Relaxed structures: Ta3NbMo4

In Ta3NbMo4, every Ta atom was replaced by Al or Ti. Each began in the structure of Ta3NbMo4, and the atoms and the lattice relaxed within its symmetry.

Ta3NbMo4 (P4/mmm), relaxed in PBEsol (VASP):
{"group": "P4/mmm", "cell": {"a": 4.52, "c": 6.388}, "sites": [["Mo", "4i", 0, 0.5, 0.2503], ["Nb", "1d", 0.5, 0.5, 0.5], ["Ta", "1a", 0, 0, 0], ["Ta", "1b", 0, 0, 0.5], ["Ta", "1c", 0.5, 0.5, 0]]}

Ta3NbMo4 (P4/mmm), relaxed in mBEEF (VASP):
{"group": "P4/mmm", "cell": {"a": 4.509, "c": 6.371}, "sites": [["Mo", "4i", 0, 0.5, 0.2499], ["Nb", "1d", 0.5, 0.5, 0.5], ["Ta", "1a", 0, 0, 0], ["Ta", "1b", 0, 0, 0.5], ["Ta", "1c", 0.5, 0.5, 0]]}

Al3NbMo4 (P4/mmm), relaxed in PBEsol (VASP):
{"group": "P4/mmm", "cell": {"a": 4.653, "c": 5.72}, "sites": [["Al", "1a", 0, 0, 0], ["Al", "1b", 0, 0, 0.5], ["Al", "1c", 0.5, 0.5, 0], ["Mo", "4i", 0, 0.5, 0.2207], ["Nb", "1d", 0.5, 0.5, 0.5]]}

Al3NbMo4 (P4/mmm), relaxed in mBEEF (VASP):
{"group": "P4/mmm", "cell": {"a": 4.654, "c": 5.708}, "sites": [["Al", "1a", 0, 0, 0], ["Al", "1b", 0, 0, 0.5], ["Al", "1c", 0.5, 0.5, 0], ["Mo", "4i", 0, 0.5, 0.2194], ["Nb", "1d", 0.5, 0.5, 0.5]]}

Ti3NbMo4 (P4/mmm), relaxed in PBEsol (VASP):
{"group": "P4/mmm", "cell": {"a": 4.445, "c": 6.295}, "sites": [["Mo", "4i", 0, 0.5, 0.2497], ["Nb", "1d", 0.5, 0.5, 0.5], ["Ti", "1a", 0, 0, 0], ["Ti", "1b", 0, 0, 0.5], ["Ti", "1c", 0.5, 0.5, 0]]}

Ti3NbMo4 (P4/mmm), relaxed in mBEEF (VASP):
{"group": "P4/mmm", "cell": {"a": 4.455, "c": 6.321}, "sites": [["Mo", "4i", 0, 0.5, 0.251], ["Nb", "1d", 0.5, 0.5, 0.5], ["Ti", "1a", 0, 0, 0], ["Ti", "1b", 0, 0, 0.5], ["Ti", "1c", 0.5, 0.5, 0]]}
